Relaxed structures: NaSbSeTe

A uniaxial stress strained a sheet of NaSbSeTe along a shortest lattice vector. Positive strain is tensile. The atoms and the rest of the lattice relaxed, so that the only stress is the imposed one.

A sheet of NaSbSeTe, relaxed in PBEsol (GPAW):
8
Lattice="0 -4.2631 0 4.2268 0 0 0 0 22.4907" pbc="T T F"
Te 0 -0.945 6.473
Sb 2.113 -3.264 7.106
Se 2.113 -3.223 9.63
Na 0 -1.095 9.749
Na 2.113 -3.227 12.741
Se 0 -1.091 12.861
Sb 0 -1.132 15.385
Te 2.113 -3.076 16.018

A sheet of NaSbSeTe, -2.4% uniaxial strain along a shortest lattice vector, relaxed in PBEsol (GPAW):
8
Lattice="0 -4.3178 0 4.1257 0 0 0 0 22.4907" pbc="T T F"
Te 0 -0.954 6.451
Sb 2.063 -3.304 7.102
Se 2.063 -3.267 9.628
Na 0 -1.111 9.747
Na 2.063 -3.27 12.743
Se 0 -1.108 12.863
Sb 0 -1.145 15.389
Te 2.063 -3.113 16.04

A sheet of NaSbSeTe, -1.2% uniaxial strain along a shortest lattice vector, relaxed in PBEsol (GPAW):
8
Lattice="0 -4.2899 0 4.1765 0 0 0 0 22.4907" pbc="T T F"
Te 0 -0.949 6.462
Sb 2.088 -3.283 7.103
Se 2.088 -3.244 9.628
Na 0 -1.103 9.748
Na 2.088 -3.248 12.742
Se 0 -1.099 12.862
Sb 0 -1.139 15.387
Te 2.088 -3.094 16.029

A sheet of NaSbSeTe, +1.2% uniaxial strain along a shortest lattice vector, relaxed in PBEsol (GPAW):
8
Lattice="0 -4.2372 0 4.2779 0 0 0 0 22.4907" pbc="T T F"
Te 0 -0.94 6.483
Sb 2.139 -3.245 7.109
Se 2.139 -3.202 9.632
Na 0 -1.088 9.75
Na 2.139 -3.207 12.74
Se 0 -1.083 12.858
Sb 0 -1.126 15.382
Te 2.139 -3.058 16.007

A sheet of NaSbSeTe, +2.4% uniaxial strain along a shortest lattice vector, relaxed in PBEsol (GPAW):
8
Lattice="0 -4.2125 0 4.3286 0 0 0 0 22.4907" pbc="T T F"
Te 0 -0.934 6.494
Sb 2.164 -3.226 7.112
Se 2.164 -3.183 9.634
Na 0 -1.082 9.751
Na 2.164 -3.188 12.739
Se 0 -1.077 12.856
Sb 0 -1.12 15.378
Te 2.164 -3.04 15.997

A sheet of NaSbSeTe, +2.4% uniaxial strain along a shortest lattice vector, other dimensions held, relaxed in PBEsol (GPAW):
8
Lattice="0 -4.2628 0 4.3286 0 0 0 0 22.4907" pbc="T T F"
Te 0 -0.925 6.506
Sb 2.164 -3.275 7.118
Se 2.164 -3.225 9.639
Na 0 -1.101 9.753
Na 2.164 -3.232 12.737
Se 0 -1.094 12.852
Sb 0 -1.144 15.373
Te 2.164 -3.056 15.985
